Cu2HgSnSTe3 (Cm)

The starting structure is a calculated one from the Open Quantum Materials Database.

Method
r2SCAN: meta-GGA DFT, gave the structure
PBEsol: plane-wave DFT, relaxed for itself
PET-OMat-S: machine-learned potential, relaxed for itself
HSE06: hybrid DFT, relaxed for itself

Computing times, on virtual CPUs of a shared AMD EPYC server
Method | k-points | One run
r2SCAN | 8×8×7 | 3.1 min on 2 CPUs
PBEsol | 8×8×7 | 3.8 min on 1 CPU
r2SCAN+SOC | 8×8×7 | 4.6 min on 8 CPUs
HSE06 | 7×7×6 | 1.7 min on 12 CPUs
HSEsol | 7×7×6 | 1.8 min on 12 CPUs
PET-OMat-S | n/a | under 1 s on 1 CPU
One run is the wall time to compute the 8-atom cell from scratch, at fixed geometry with those k-points, plus any analysis of its bands, orbitals and charges, which differs between methods.

The formation energy's elemental references include the S8 molecule. The density of states is a broadened average over interpolated bands, and can be 20% or more from the value at the Fermi level itself.

Structure
data_Cu2HgSnSTe3
_symmetry_space_group_name_H-M 'Cm'
_symmetry_Int_Tables_number 8
_cell_length_a 8.603
_cell_length_b 8.627
_cell_length_c 7.347
_cell_angle_alpha 90
_cell_angle_beta 125.22
_cell_angle_gamma 90
loop_
_atom_site_label
_atom_site_fract_x
_atom_site_fract_y
_atom_site_fract_z
S1 0.8999 0 0.7958
Cu1 0.0011 0.2234 0.9999
Sn1 0.9961 0 0.5337
Te1 0.3954 0 0.814
Te2 0.3662 0.2531 0.2347
Hg1 0.5216 0 0.5321

Properties
Property | r2SCAN | PBEsol | PET-OMat-S | HSE06
Formation energy (eV/atom) | −0.225 | −0.157 | −0.184 | −0.290
Volume per atom (Å³) | 27.85 | 27.10 | 28.59 | 28.04
Bulk modulus (GPa) | n/a | 56 | 46 | n/a
Density of states at E_F (states/eV per atom) | 0.06 | 0.09 | n/a | n/a
Shear modulus (GPa) | n/a | 20 | 18 | n/a
Debye temperature from elasticity (K) | n/a | 195 | 187 | n/a
Highest phonon at Γ (cm⁻¹) | 289 | 288 | 274 | n/a

It has no band gap in r2SCAN, and the states at the Fermi level are mainly Te p and Cu d.

Stability
At 0 K, r2SCAN finds no imaginary vibration at the zone centre.